Relaxed structures: PbSe

One point defect at a time was put into PbSe: Se vacancy; Pb vacancy; Se-on-Pb antisite. The perfect cell has 32 atoms. Its lattice was held, and the atoms relaxed.

A neutral Se-on-Pb antisite in PbSe (Fm-3m), 32-atom cell, relaxed in PBE (VASP):
{"group": "Im-3m", "cell": {"a": 12.436}, "sites": [["Pb", "6b", 0, 0, 0.5], ["Pb", "24h", 0, 0.2499, 0.2499], ["Se", "2a", 0, 0, 0], ["Se", "8c", 0.25, 0.25, 0.25], ["Se", "12d", 0, 0.25, 0.5], ["Se", "12e", 0, 0, 0.246]]}
